Relaxed structures: HfC

Films of HfC with (001) faces were cut to different thicknesses. Each has the bulk's composition, and bare surfaces. The in-plane lattice was held at the bulk's, and all atoms relaxed.

The (001) surface of HfC (Fm-3m), 4.6 Å film, relaxed in PBEsol (GPAW):
4
Lattice="3.2644 0 0 0 3.2644 0 0 0 15.3025" pbc="T T F"
C 0 0 6.536
Hf 1.632 1.632 6.562
Hf 0 0 8.74
C 1.632 1.632 8.766

The (001) surface of HfC (Fm-3m), 6.9 Å film, relaxed in PBEsol (GPAW):
6
Lattice="3.2644 0 0 0 3.2644 0 0 0 17.605" pbc="T T F"
C 0 0 6.503
Hf 1.632 1.632 6.578
Hf 0 0 8.802
C 1.632 1.632 8.802
Hf 1.632 1.632 11.027
C 0 0 11.102

The (001) surface of HfC (Fm-3m), 9.2 Å film, relaxed in PBEsol (GPAW):
8
Lattice="3.2644 0 0 0 3.2644 0 0 0 19.9075" pbc="T T F"
C 0 0 6.484
Hf 1.632 1.632 6.576
Hf 0 0 8.817
C 1.632 1.632 8.796
C 0 0 11.112
Hf 1.632 1.632 11.09
Hf 0 0 13.332
C 1.632 1.632 13.424

The (001) surface of HfC (Fm-3m), 11.5 Å film, relaxed in PBEsol (GPAW):
10
Lattice="3.2644 0 0 0 3.2644 0 0 0 22.2099" pbc="T T F"
C 0 0 6.479
Hf 1.632 1.632 6.566
Hf 0 0 8.813
C 1.632 1.632 8.782
C 0 0 11.105
Hf 1.632 1.632 11.105
Hf 0 0 13.397
C 1.632 1.632 13.428
Hf 1.632 1.632 15.644
C 0 0 15.731
